Relaxed structures: Y3Pd2Zn

One point defect at a time was put into Y3Pd2Zn: Y vacancy (next to 7 Pd, 6 Y and 1 Zn); Y vacancy (next to 4 Pd and 4 Zn). The perfect cell has 36 atoms. Its lattice was held, and the atoms relaxed.

Y3Pd2Zn (P-3m1), relaxed in r2SCAN+SOC:
{"group": "P-3m1", "cell": {"a": 4.976, "c": 12.206}, "sites": [["Pd", "1a", 0, 0, 0], ["Pd", "1b", 0, 0, 0.5], ["Pd", "2d", "1/3", "2/3", 0.1729], ["Y", "2c", 0, 0, 0.246], ["Y", "2d", "1/3", "2/3", 0.4174], ["Y", "2d", "1/3", "2/3", 0.9203], ["Zn", "2d", "1/3", "2/3", 0.6698]]}

A neutral Y vacancy (next to 7 Pd, 6 Y and 1 Zn) in Y3Pd2Zn (P-3m1), 36-atom cell, relaxed in r2SCAN:
{"group": "P31m", "cell": {"a": 8.617, "c": 12.209}, "sites": [["Pd", "1a", 0, 0, 0.8019], ["Pd", "2b", "1/3", "2/3", 0.8295], ["Pd", "3c", 0, 0.3806, 0.1833], ["Pd", "3c", 0, 0.6177, 0.9885], ["Pd", "3c", 0, 0.6801, 0.4912], ["Y", "1a", 0, 0, 0.5801], ["Y", "2b", "1/3", "2/3", 0.0754], ["Y", "2b", "1/3", "2/3", 0.5849], ["Y", "3c", 0, 0.2799, 0.9417], ["Y", "3c", 0, 0.3488, 0.4186], ["Y", "3c", 0, 0.6528, 0.755], ["Y", "3c", 0, 0.7043, 0.2288], ["Zn", "1a", 0, 0, 0.3512], ["Zn", "2b", "1/3", "2/3", 0.3182], ["Zn", "3c", 0, 0.3212, 0.6834]]}

A neutral Y vacancy (next to 7 Pd, 6 Y and 1 Zn) in Y3Pd2Zn (P-3m1), 36-atom cell, relaxed in PBEsol:
{"group": "P31m", "cell": {"a": 8.523, "c": 12.087}, "sites": [["Pd", "1a", 0, 0, 0.8015], ["Pd", "2b", "1/3", "2/3", 0.83], ["Pd", "3c", 0, 0.3811, 0.1837], ["Pd", "3c", 0, 0.6165, 0.9878], ["Pd", "3c", 0, 0.6796, 0.491], ["Y", "1a", 0, 0, 0.5795], ["Y", "2b", "1/3", "2/3", 0.0753], ["Y", "2b", "1/3", "2/3", 0.5845], ["Y", "3c", 0, 0.2786, 0.9428], ["Y", "3c", 0, 0.3487, 0.4191], ["Y", "3c", 0, 0.6532, 0.7545], ["Y", "3c", 0, 0.7054, 0.2282], ["Zn", "1a", 0, 0, 0.3513], ["Zn", "2b", "1/3", "2/3", 0.3178], ["Zn", "3c", 0, 0.3213, 0.6839]]}

A neutral Y vacancy (next to 7 Pd, 6 Y and 1 Zn) in Y3Pd2Zn (P-3m1), 36-atom cell, relaxed in r2SCAN+SOC:
{"group": "P31m", "cell": {"a": 8.618, "c": 12.206}, "sites": [["Pd", "1a", 0, 0, 0.1981], ["Pd", "2b", "1/3", "2/3", 0.1705], ["Pd", "3c", 0, 0.32, 0.5088], ["Pd", "3c", 0, 0.3824, 0.0115], ["Pd", "3c", 0, 0.6194, 0.8167], ["Y", "1a", 0, 0, 0.42], ["Y", "2b", "1/3", "2/3", 0.4152], ["Y", "2b", "1/3", "2/3", 0.9246], ["Y", "3c", 0, 0.2957, 0.7713], ["Y", "3c", 0, 0.3472, 0.245], ["Y", "3c", 0, 0.6512, 0.5815], ["Y", "3c", 0, 0.7202, 0.0582], ["Zn", "1a", 0, 0, 0.6488], ["Zn", "2b", "1/3", "2/3", 0.6818], ["Zn", "3c", 0, 0.6789, 0.3165]]}

A neutral Y vacancy (next to 4 Pd and 4 Zn) in Y3Pd2Zn (P-3m1), 36-atom cell, relaxed in r2SCAN:
{"group": "P31m", "cell": {"a": 8.617, "c": 12.209}, "sites": [["Pd", "1a", 0, 0, 0.8582], ["Pd", "2b", "1/3", "2/3", 0.8206], ["Pd", "3c", 0, 0.318, 0.1823], ["Pd", "3c", 0, 0.6175, 0.49], ["Pd", "3c", 0, 0.6704, 0.989], ["Y", "1a", 0, 0, 0.0803], ["Y", "2b", "1/3", "2/3", 0.0792], ["Y", "2b", "1/3", "2/3", 0.5828], ["Y", "3c", 0, 0.2944, 0.4321], ["Y", "3c", 0, 0.3467, 0.9186], ["Y", "3c", 0, 0.6513, 0.2466], ["Y", "3c", 0, 0.7085, 0.7378], ["Zn", "1a", 0, 0, 0.3085], ["Zn", "2b", "1/3", "2/3", 0.3407], ["Zn", "3c", 0, 0.3763, 0.6784]]}

A neutral Y vacancy (next to 4 Pd and 4 Zn) in Y3Pd2Zn (P-3m1), 36-atom cell, relaxed in PBEsol:
{"group": "P31m", "cell": {"a": 8.523, "c": 12.087}, "sites": [["Pd", "1a", 0, 0, 0.8579], ["Pd", "2b", "1/3", "2/3", 0.821], ["Pd", "3c", 0, 0.3179, 0.1835], ["Pd", "3c", 0, 0.6171, 0.4894], ["Pd", "3c", 0, 0.6707, 0.9875], ["Y", "1a", 0, 0, 0.0806], ["Y", "2b", "1/3", "2/3", 0.0787], ["Y", "2b", "1/3", "2/3", 0.5825], ["Y", "3c", 0, 0.2933, 0.4327], ["Y", "3c", 0, 0.3456, 0.9193], ["Y", "3c", 0, 0.6514, 0.2462], ["Y", "3c", 0, 0.7092, 0.7373], ["Zn", "1a", 0, 0, 0.3085], ["Zn", "2b", "1/3", "2/3", 0.3408], ["Zn", "3c", 0, 0.3774, 0.6789]]}

A neutral Y vacancy (next to 4 Pd and 4 Zn) in Y3Pd2Zn (P-3m1), 36-atom cell, relaxed in r2SCAN+SOC:
{"group": "P31m", "cell": {"a": 8.618, "c": 12.206}, "sites": [["Pd", "1a", 0, 0, 0.1416], ["Pd", "2b", "1/3", "2/3", 0.1793], ["Pd", "3c", 0, 0.3296, 0.0111], ["Pd", "3c", 0, 0.3826, 0.51], ["Pd", "3c", 0, 0.6819, 0.8178], ["Y", "1a", 0, 0, 0.9197], ["Y", "2b", "1/3", "2/3", 0.4172], ["Y", "2b", "1/3", "2/3", 0.9208], ["Y", "3c", 0, 0.2911, 0.2624], ["Y", "3c", 0, 0.3487, 0.7534], ["Y", "3c", 0, 0.6533, 0.0814], ["Y", "3c", 0, 0.7057, 0.5678], ["Zn", "1a", 0, 0, 0.6914], ["Zn", "2b", "1/3", "2/3", 0.6593], ["Zn", "3c", 0, 0.6234, 0.3216]]}
